Relaxed structures: MnVSe3

In MnVSe3, every V atom was replaced by Nb or Ta. Each began in the structure of MnVSe3, and the atoms and the lattice relaxed within its symmetry.

MnVSe3 (P21/m), spin-polarized, relaxed in rVV10:
{"group": "P2_1/m", "cell": {"a": 6.857, "b": 3.453, "c": 9.152, "beta": 110.96}, "sites": [["Mn", "2e", 0.1754, 0.75, 0.522], ["Se", "2e", 0.0484, 0.25, 0.3173], ["Se", "2e", 0.2529, 0.25, 0.0072], ["Se", "2e", 0.4414, 0.25, 0.667], ["V", "2e", 0.3624, 0.75, 0.8558]]}

MnNbSe3 (P21/m), spin-polarized, relaxed in r2SCAN+rVV10 (doubtful: this method may have relaxed the cell to another structure than the given one):
{"group": "P2_1/m", "cell": {"a": 6.697, "b": 3.557, "c": 8.979, "beta": 104.57}, "sites": [["Mn", "2e", 0.2021, 0.75, 0.4895], ["Nb", "2e", 0.3806, 0.75, 0.8594], ["Se", "2e", 0.0166, 0.25, 0.3117], ["Se", "2e", 0.2351, 0.25, 0.0104], ["Se", "2e", 0.4633, 0.25, 0.6594]]}

MnTaSe3 (P21/m), spin-polarized, relaxed in r2SCAN+rVV10 (doubtful: it relaxed to a cell whose proportions differ from the given one's by over 8%):
{"group": "P2_1/m", "cell": {"a": 6.681, "b": 3.574, "c": 8.941, "beta": 103.87}, "sites": [["Mn", "2e", 0.2008, 0.75, 0.4858], ["Se", "2e", 0.0086, 0.25, 0.3091], ["Se", "2e", 0.2386, 0.25, 0.0113], ["Se", "2e", 0.4675, 0.25, 0.6609], ["Ta", "2e", 0.3797, 0.75, 0.8563]]}

MnNbSe3 (P21/m), held on the lattice of MnVSe3, spin-polarized, relaxed in rVV10:
{"group": "P2_1/m", "cell": {"a": 6.857, "b": 3.453, "c": 9.152, "beta": 110.96}, "sites": [["Mn", "2e", 0.3254, 0.25, 0.9814], ["Nb", "2e", 0.1293, 0.25, 0.6367], ["Se", "2e", 0.0552, 0.75, 0.8404], ["Se", "2e", 0.2739, 0.75, 0.4887], ["Se", "2e", 0.4502, 0.75, 0.181]]}

MnNbSe3 (P21/m), held on the lattice of MnVSe3, spin-polarized, relaxed in r2SCAN+rVV10:
{"group": "P2_1/m", "cell": {"a": 6.75, "b": 3.49, "c": 9.091, "beta": 108.56}, "sites": [["Mn", "2e", 0.3044, 0.25, 0.4949], ["Nb", "2e", 0.1235, 0.25, 0.1369], ["Se", "2e", 0.0437, 0.75, 0.3362], ["Se", "2e", 0.2706, 0.75, 0.9933], ["Se", "2e", 0.4662, 0.75, 0.6846]]}
